Relaxed structures: Co2PtNi2Al3

One point defect at a time was put into Co2PtNi2Al3: Co vacancy; Ni vacancy; Ni-on-Pt antisite. The perfect cell has 32 atoms. Its lattice was held, and the atoms relaxed.

Co2PtNi2Al3 (Cmmm), relaxed in r2SCAN:
{"group": "Cmmm", "cell": {"a": 8.194, "b": 8.238, "c": 2.819}, "sites": [["Al", "2b", 0, 0.5, 0], ["Al", "4e", 0.25, 0.25, 0], ["Co", "4j", 0, 0.2601, 0.5], ["Ni", "4h", 0.2366, 0.5, 0.5], ["Pt", "2a", 0, 0, 0]]}

A neutral Co vacancy in Co2PtNi2Al3 (Cmmm), 32-atom cell, spin-polarized, relaxed in r2SCAN:
{"group": "Imm2", "cell": {"a": 8.194, "b": 11.276, "c": 8.238}, "sites": [["Al", "4d", 0, 0.1252, 0.511], ["Al", "4d", 0, 0.3784, 0.4997], ["Al", "8e", 0.2408, 0.3766, 0.2403], ["Al", "8e", 0.2485, 0.3752, 0.7434], ["Co", "2a", 0, 0, 0.2654], ["Co", "2a", 0, 0, 0.7497], ["Co", "2b", 0, 0.5, 0.7518], ["Co", "4d", 0, 0.2427, 0.2676], ["Co", "4d", 0, 0.251, 0.7515], ["Ni", "4c", 0.2378, 0, 0.4887], ["Ni", "4c", 0.2403, 0.5, 0.4924], ["Ni", "8e", 0.2364, 0.2525, 0.4887], ["Pt", "4d", 0, 0.1248, 0.0094], ["Pt", "4d", 0, 0.3762, 0.0219]]}

A neutral Co vacancy in Co2PtNi2Al3 (Cmmm), 32-atom cell, spin-polarized, relaxed in PBEsol:
{"group": "Imm2", "cell": {"a": 8.206, "b": 11.193, "c": 8.252}, "sites": [["Al", "4d", 0, 0.1249, 0.5133], ["Al", "4d", 0, 0.378, 0.4993], ["Al", "8e", 0.239, 0.3758, 0.2397], ["Al", "8e", 0.2493, 0.3755, 0.7418], ["Co", "2a", 0, 0, 0.2686], ["Co", "2a", 0, 0, 0.7506], ["Co", "2b", 0, 0.5, 0.7517], ["Co", "4d", 0, 0.2398, 0.2714], ["Co", "4d", 0, 0.2511, 0.7533], ["Ni", "4c", 0.2386, 0, 0.4881], ["Ni", "4c", 0.2423, 0.5, 0.4893], ["Ni", "8e", 0.2373, 0.2522, 0.4863], ["Pt", "4d", 0, 0.1258, 0.0111], ["Pt", "4d", 0, 0.3758, 0.0237]]}

A neutral Ni vacancy in Co2PtNi2Al3 (Cmmm), 32-atom cell, relaxed in r2SCAN:
{"group": "Imm2", "cell": {"a": 8.238, "b": 11.276, "c": 8.194}, "sites": [["Al", "4d", 0, 0.1201, 0.5027], ["Al", "4d", 0, 0.375, 0.4886], ["Al", "8e", 0.2392, 0.1235, 0.7594], ["Al", "8e", 0.248, 0.3751, 0.7591], ["Co", "4c", 0.2404, 0.5, 0.5113], ["Co", "4c", 0.2453, 0, 0.5094], ["Co", "8e", 0.2396, 0.2485, 0.5121], ["Ni", "2a", 0, 0, 0.2517], ["Ni", "2b", 0, 0.5, 0.2524], ["Ni", "2b", 0, 0.5, 0.7269], ["Ni", "4d", 0, 0.247, 0.2518], ["Ni", "4d", 0, 0.2573, 0.7248], ["Pt", "4d", 0, 0.1225, 0.9757], ["Pt", "4d", 0, 0.3736, 0.9903]]}

A neutral Ni vacancy in Co2PtNi2Al3 (Cmmm), 32-atom cell, relaxed in PBEsol:
{"group": "Imm2", "cell": {"a": 8.252, "b": 11.193, "c": 8.206}, "sites": [["Al", "4d", 0, 0.1202, 0.5015], ["Al", "4d", 0, 0.3749, 0.4855], ["Al", "8e", 0.2374, 0.1234, 0.7612], ["Al", "8e", 0.2479, 0.3751, 0.7614], ["Co", "4c", 0.2414, 0.5, 0.5131], ["Co", "4c", 0.2462, 0, 0.5122], ["Co", "8e", 0.2408, 0.2487, 0.515], ["Ni", "2a", 0, 0, 0.2484], ["Ni", "2b", 0, 0.5, 0.2485], ["Ni", "2b", 0, 0.5, 0.7239], ["Ni", "4d", 0, 0.2473, 0.2478], ["Ni", "4d", 0, 0.2582, 0.7228], ["Pt", "4d", 0, 0.1231, 0.9752], ["Pt", "4d", 0, 0.3739, 0.9876]]}

A neutral Ni-on-Pt antisite in Co2PtNi2Al3 (Cmmm), 32-atom cell, relaxed in r2SCAN:
{"group": "Immm", "cell": {"a": 8.194, "b": 8.238, "c": 11.276}, "sites": [["Al", "2b", 0, 0.5, 0.5], ["Al", "2d", 0, 0.5, 0], ["Al", "4j", 0, 0.5, 0.2505], ["Al", "8k", 0.25, 0.25, 0.25], ["Al", "8n", 0.2494, 0.2502, 0], ["Co", "8l", 0, 0.2544, 0.1227], ["Co", "8l", 0, 0.2603, 0.3751], ["Ni", "2a", 0, 0, 0], ["Ni", "8m", 0.2363, 0.5, 0.1255], ["Ni", "8m", 0.2432, 0.5, 0.3785], ["Pt", "2c", 0, 0, 0.5], ["Pt", "4i", 0, 0, 0.2501]]}

A neutral Ni-on-Pt antisite in Co2PtNi2Al3 (Cmmm), 32-atom cell, relaxed in PBEsol:
{"group": "Immm", "cell": {"a": 8.206, "b": 8.252, "c": 11.193}, "sites": [["Al", "2b", 0, 0.5, 0.5], ["Al", "2d", 0, 0.5, 0], ["Al", "4j", 0, 0.5, 0.2504], ["Al", "8k", 0.25, 0.25, 0.25], ["Al", "8n", 0.2494, 0.25, 0], ["Co", "8l", 0, 0.2534, 0.1228], ["Co", "8l", 0, 0.2594, 0.3752], ["Ni", "2a", 0, 0, 0], ["Ni", "8m", 0.2371, 0.5, 0.1253], ["Ni", "8m", 0.2441, 0.5, 0.3782], ["Pt", "2c", 0, 0, 0.5], ["Pt", "4i", 0, 0, 0.2504]]}
